Relaxed structures: TiNbRu2

The outermost plane of Ru on both faces of a (110) film of TiNbRu2 was replaced by Co, Ir or Pt. The film has 16 atoms in its cell. They relaxed, at the in-plane lattice that an earlier step gave it.

A (110) film of TiNbRu2, about 9 Å thick, relaxed in PBEsol:
16
Lattice="6.3095 0 0 0 4.3224 0 0 0 19.4865" pbc="T T F"
Ti 0 2.161 6.428
Nb 3.155 2.161 6.367
Ru 1.565 0 6.638
Ru 4.744 0 6.638
Ti 0 0 8.627
Nb 3.155 0 8.61
Ru 1.551 2.161 8.639
Ru 4.759 2.161 8.639
Ru 1.551 0 10.847
Ru 4.759 0 10.847
Ti 0 2.161 10.86
Nb 3.155 2.161 10.876
Ru 1.565 2.161 12.849
Ru 4.744 2.161 12.849
Ti 0 0 13.059
Nb 3.155 0 13.12

A (110) film of TiNbRu2, about 9 Å thick, with Co for the outermost Ru, relaxed in PBEsol:
16
Lattice="6.3095 0 0 0 4.3224 0 0 0 19.7496" pbc="T T F"
Ti 0 2.161 6.642
Nb 3.155 2.161 6.63
Co 1.57 0 6.912
Co 4.74 0 6.912
Ti 0 0 8.752
Nb 3.155 0 8.751
Ru 1.532 2.161 8.771
Ru 4.777 2.161 8.771
Ru 1.532 0 10.978
Ru 4.777 0 10.978
Ti 0 2.161 10.998
Nb 3.155 2.161 10.999
Co 1.57 2.161 12.837
Co 4.74 2.161 12.837
Ti 0 0 13.107
Nb 3.155 0 13.12

A (110) film of TiNbRu2, about 9 Å thick, with Ir for the outermost Ru, relaxed in PBEsol:
16
Lattice="6.3095 0 0 0 4.3224 0 0 0 19.7496" pbc="T T F"
Ti 0 2.161 6.485
Nb 3.155 2.161 6.519
Ir 1.519 0 6.749
Ir 4.791 0 6.749
Ti 0 0 8.788
Nb 3.155 0 8.786
Ru 1.531 2.161 8.761
Ru 4.779 2.161 8.761
Ru 1.531 0 10.989
Ru 4.779 0 10.989
Ti 0 2.161 10.961
Nb 3.155 2.161 10.963
Ir 1.519 2.161 13.001
Ir 4.791 2.161 13.001
Nb 3.155 0 13.231
Ti 0 0 13.265

A (110) film of TiNbRu2, about 9 Å thick, with Pt for the outermost Ru, relaxed in PBEsol:
16
Lattice="6.3095 0 0 0 4.3224 0 0 0 19.7496" pbc="T T F"
Ti 0 2.161 6.434
Pt 1.47 0 6.737
Pt 4.839 0 6.737
Nb 3.155 2.161 6.741
Ru 1.439 2.161 8.732
Ru 4.871 2.161 8.732
Ti 0 0 8.83
Nb 3.155 0 8.908
Nb 3.155 2.161 10.841
Ti 0 2.161 10.919
Ru 1.439 0 11.018
Ru 4.871 0 11.018
Nb 3.155 0 13.008
Pt 1.47 2.161 13.013
Pt 4.839 2.161 13.013
Ti 0 0 13.316
